Li2MgZnF6 (P4/mmm)

Li2MgZnF6 was derived from Li2MgHgF6 (P4/mmm; itself made from KMgH3 by substitution) by replacing Hg by Zn.

How was it computed?
The geometry is from r2SCAN+D3(BJ) (VASP, 520 eV cutoff) under symmetry constraints. Values from rev-vdW-DF2 (VASP) follow a separate relaxation.

Computing times, on virtual CPUs of a shared Intel Xeon server
Method | k-points | One run
r2SCAN+D3(BJ) (VASP) | 8×8×4 | 4.2 min on 4 CPUs
rev-vdW-DF2 (VASP) | 8×8×4 | 3.1 min on 6 CPUs
r2SCAN+D4 (VASP) | 8×8×4 | 13 min on 1 CPU
One run is the wall time to compute the 10-atom cell from scratch, at fixed geometry with those k-points, plus any analysis of its bands, orbitals and charges, which differs between methods.

A machine-learned potential finds that this structure, once disturbed, distorts and gains at least 214 meV per atom.

Where are the atoms?
The crystal is tetragonal (P4/mmm). Its primitive cell in JSON:
{"lattice_angstrom": [[3.8961, 0.0, 0.0], [0.0, 3.8961, 0.0], [0.0, 0.0, 7.803]], "species": ["Li", "Li", "F", "F", "F", "F", "F", "F", "Mg", "Zn"], "fractional": [[0.0, 0.0, 0.7571], [0.0, 0.0, 0.2429], [0.0, 0.5, 0.0], [0.5, 0.0, 0.0], [0.5, 0.5, 0.7557], [0.0, 0.5, 0.5], [0.5, 0.0, 0.5], [0.5, 0.5, 0.2443], [0.5, 0.5, 0.0], [0.5, 0.5, 0.5]]}

Mg has 6 F at 1.91 to 1.95 Å; Zn has 6 F at 1.95 to 1.99 Å.

What does the calculation predict?
Property | r2SCAN+D3(BJ) | rev-vdW-DF2
Band gap (eV) | 4.12 | 3.47
Formation energy (eV/atom) | −2.984 | −2.827
Volume per atom (Å³) | 11.84 | 12.28
Harmonic-mean electron mass (m_e) | 0.622 | 0.605

In r2SCAN+D3(BJ) the gap is indirect; the valence edge is mainly Zn d and F p; the conduction edge is mainly F s and Zn s.